Relaxed structures: TaCo2

In TaCo2, one Ta atom in 8 was replaced by Sc, Mo or Hf. All runs used one cell of 24 atoms, in which the atoms and the lattice relaxed.

Sc substituting for Ta in TaCo2 (Fd-3m), 1 in 8, spin-polarized, relaxed in PBEsol:
{"group": "P-43m", "cell": {"a": 6.656}, "sites": [["Co", "4e", 0.1252, 0.1252, 0.8748], ["Co", "12i", 0.1215, 0.3732, 0.6268], ["Sc", "1b", 0.5, 0.5, 0.5], ["Ta", "3d", 0, 0, 0.5], ["Ta", "4e", 0.2488, 0.2488, 0.2488]]}

Sc substituting for Ta in TaCo2 (Fd-3m), 1 in 8, spin-polarized, relaxed in r2SCAN (doubtful):
{"group": "P-43m", "cell": {"a": 6.766}, "sites": [["Co", "4e", 0.1249, 0.1249, 0.8751], ["Co", "12i", 0.1245, 0.3748, 0.6252], ["Sc", "1b", 0.5, 0.5, 0.5], ["Ta", "3d", 0, 0, 0.5], ["Ta", "4e", 0.2457, 0.2457, 0.2457]]}

Mo substituting for Ta in TaCo2 (Fd-3m), 1 in 8, spin-polarized, relaxed in PBEsol:
{"group": "P-43m", "cell": {"a": 6.63}, "sites": [["Co", "4e", 0.1243, 0.1243, 0.8757], ["Co", "12i", 0.1249, 0.3746, 0.6254], ["Mo", "1b", 0.5, 0.5, 0.5], ["Ta", "3d", 0, 0, 0.5], ["Ta", "4e", 0.2562, 0.2562, 0.2562]]}

Mo substituting for Ta in TaCo2 (Fd-3m), 1 in 8, spin-polarized, relaxed in r2SCAN (doubtful):
{"group": "P-43m", "cell": {"a": 6.744}, "sites": [["Co", "4e", 0.1253, 0.1253, 0.8747], ["Co", "12i", 0.125, 0.3751, 0.6249], ["Mo", "1b", 0.5, 0.5, 0.5], ["Ta", "3d", 0, 0, 0.5], ["Ta", "4e", 0.2555, 0.2555, 0.2555]]}

Hf substituting for Ta in TaCo2 (Fd-3m), 1 in 8, spin-polarized, relaxed in PBEsol:
{"group": "P-43m", "cell": {"a": 6.661}, "sites": [["Co", "4e", 0.1253, 0.1253, 0.8747], ["Co", "12i", 0.1223, 0.3738, 0.6262], ["Hf", "1b", 0.5, 0.5, 0.5], ["Ta", "3d", 0, 0, 0.5], ["Ta", "4e", 0.2469, 0.2469, 0.2469]]}

Hf substituting for Ta in TaCo2 (Fd-3m), 1 in 8, spin-polarized, relaxed in r2SCAN (doubtful):
{"group": "P-43m", "cell": {"a": 6.771}, "sites": [["Co", "4e", 0.1249, 0.1249, 0.8751], ["Co", "12i", 0.1245, 0.3748, 0.6252], ["Hf", "1b", 0.5, 0.5, 0.5], ["Ta", "3d", 0, 0, 0.5], ["Ta", "4e", 0.2444, 0.2444, 0.2444]]}
